Relaxed structures: ZrNi3

The amount of Hf in ZrNi3 was varied, by putting it in place of one Zr atom in cells of 24 and 16 atoms. In each cell the atoms and the lattice relaxed.

ZrNi3 (P63/mmc), relaxed in r2SCAN+SOC:
{"group": "P6_3/mmc", "cell": {"a": 5.269, "c": 4.267}, "sites": [["Ni", "6h", 0.1552, 0.3104, 0.75], ["Zr", "2c", "1/3", "2/3", 0.25]]}

Hf substituting for Zr in ZrNi3 (P63/mmc), 16.7% Hf, relaxed in r2SCAN:
{"group": "R32", "cell": {"a": 9.11, "c": 12.803}, "sites": [["Hf", "3a", 0, 0, 0], ["Ni", "9d", 0, 0.4883, 0], ["Ni", "9e", 0, 0.1786, 0.5], ["Ni", "18f", 0.0002, 0.1774, 0.8337], ["Ni", "18f", 0.0007, 0.4892, 0.6666], ["Zr", "6c", 0, 0, 0.3335], ["Zr", "9e", 0, 0.6668, 0.5]]}

Hf substituting for Zr in ZrNi3 (P63/mmc), 16.7% Hf, relaxed in PBEsol:
{"group": "R32", "cell": {"a": 9.059, "c": 12.756}, "sites": [["Hf", "3a", 0, 0, 0], ["Ni", "9d", 0, 0.4891, 0], ["Ni", "9e", 0, 0.1778, 0.5], ["Ni", "18f", 0.0002, 0.1769, 0.8336], ["Ni", "18f", 0.0005, 0.4897, 0.6666], ["Zr", "6c", 0, 0, 0.3335], ["Zr", "9e", 0, 0.6668, 0.5]]}

Hf substituting for Zr in ZrNi3 (P63/mmc), 25% Hf, relaxed in r2SCAN:
{"group": "P-6m2", "cell": {"a": 5.26, "c": 8.523}, "sites": [["Hf", "1e", "2/3", "1/3", 0], ["Ni", "3j", 0.1553, 0.3107, 0], ["Ni", "3k", 0.1552, 0.3105, 0.5], ["Ni", "6n", 0.3113, 0.1557, 0.2493], ["Zr", "1f", "2/3", "1/3", 0.5], ["Zr", "2h", "1/3", "2/3", 0.2495]]}

Hf substituting for Zr in ZrNi3 (P63/mmc), 25% Hf, relaxed in PBEsol:
{"group": "P-6m2", "cell": {"a": 5.231, "c": 8.493}, "sites": [["Hf", "1e", "2/3", "1/3", 0], ["Ni", "3j", 0.1561, 0.3121, 0], ["Ni", "3k", 0.156, 0.3119, 0.5], ["Ni", "6n", 0.3126, 0.1563, 0.2494], ["Zr", "1f", "2/3", "1/3", 0.5], ["Zr", "2h", "1/3", "2/3", 0.2497]]}

Hf substituting for Zr in ZrNi3 (P63/mmc), 25% Hf, relaxed in r2SCAN+SOC:
{"group": "P-6m2", "cell": {"a": 5.259, "c": 8.522}, "sites": [["Hf", "1e", "2/3", "1/3", 0], ["Ni", "3j", 0.1553, 0.3107, 0], ["Ni", "3k", 0.1552, 0.3104, 0.5], ["Ni", "6n", 0.3115, 0.1557, 0.2492], ["Zr", "1f", "2/3", "1/3", 0.5], ["Zr", "2h", "1/3", "2/3", 0.2495]]}
